YZn2Co3 (P6/mmm)

YZn2Co3 was derived from YFe5 (P6/mmm) by replacing Fe by Co, then replacing 40% of the Co by Zn in an ordered pattern.

How was it computed?
Our DFT code relaxed the cell in r2SCAN, with our DFT code's soft PAW datasets, plane waves to 500 eV, Gaussian smearing of 0.1 eV. A copy was also relaxed with the hybrid HSE06 (our DFT code) and PBEsol (our DFT code).

Computing times, on virtual CPUs of a shared AMD EPYC server
Method | k-points | One run
r2SCAN (our DFT code) | 8×8×9 | 60 s on 1 CPU
PBEsol (our DFT code) | 8×8×9 | 34 s on 1 CPU
r2SCAN+SOC (VASP) | 8×8×9 | not given
r2SCAN+rVV10 (our DFT code) | 8×8×9 | 40 s on 1 CPU
HSE06 (our DFT code) | 7×7×7 | 46 s on 8 CPUs
PBEsol+DMFT (w2dynamics) | 8×8×8 | not given
One run is the wall time to compute the 6-atom cell from scratch, at fixed geometry with those k-points, plus any analysis of its bands, orbitals and charges, which differs between methods. DMFT's k-points and times are for primitive cells, which can have fewer atoms, and one run covers its bands and all the iterations of its loop.

r2SCAN tends to overstate a metal's moments. HSE06 tends to make a metal's bands too wide and its moments too large, so a GGA is often nearer to measurement. The density of states is a broadened average over interpolated bands, and can be 20% or more from the value at the Fermi level itself. Bulk YZn2Co3 was computed with parallel spins. At its relaxed geometry under PBEsol, the lower of two antiparallel starts ends within 15 meV per magnetic atom, so the true order is left open. That test may not hold for r2SCAN, which finds much larger moments.

Where are the atoms?
{"space_group": "P6/mmm (No. 191)", "abc_angstrom": [5.001, 5.001, 4.073], "angles": [90, 90, 120], "sites": [["Zn", "2c", 0.3333, 0.6667, 0], ["Co", "3g", 0, 0.5, 0.5], ["Y", "1a", 0, 0, 0]]}

What does the calculation predict?
Property | Method and value
Formation energy (eV/atom) | r2SCAN gives −0.190, PBEsol gives −0.157
Spin moment per atom (μB) | r2SCAN gives 0.69, HSE06 gives 0.92, PBEsol gives 0.52
Volume per atom (Å³) | r2SCAN gives 14.70, PBEsol gives 14.10
Bulk modulus (GPa) | PBEsol gives 137
Density of states within 0.4 eV of E_F (states/eV per atom) | r2SCAN gives 0.53, HSE06 gives 0.31, PBEsol gives 1.02
Shear modulus (GPa) | PBEsol gives 64

It has no band gap in r2SCAN. It has none in HSE06 either. Dynamical mean-field theory (PBEsol+DMFT in w2dynamics; U = 7.3 eV and J = 0.88 eV on Co d) describes the paramagnet at 600 K. Such results depend on U and J. The paramagnet is a Fermi liquid. It has a mass enhancement of 2.4 and unscreened d moments of up to 0.7 μB.

What is known of its stability?
At 0 K, r2SCAN finds no imaginary vibration at the zone centre, though HSE06 finds almost no stiffness against one strain. Its r2SCAN energy of mixing from YCo5 and YZn5 in the P6/mmm structure is +11 meV/atom.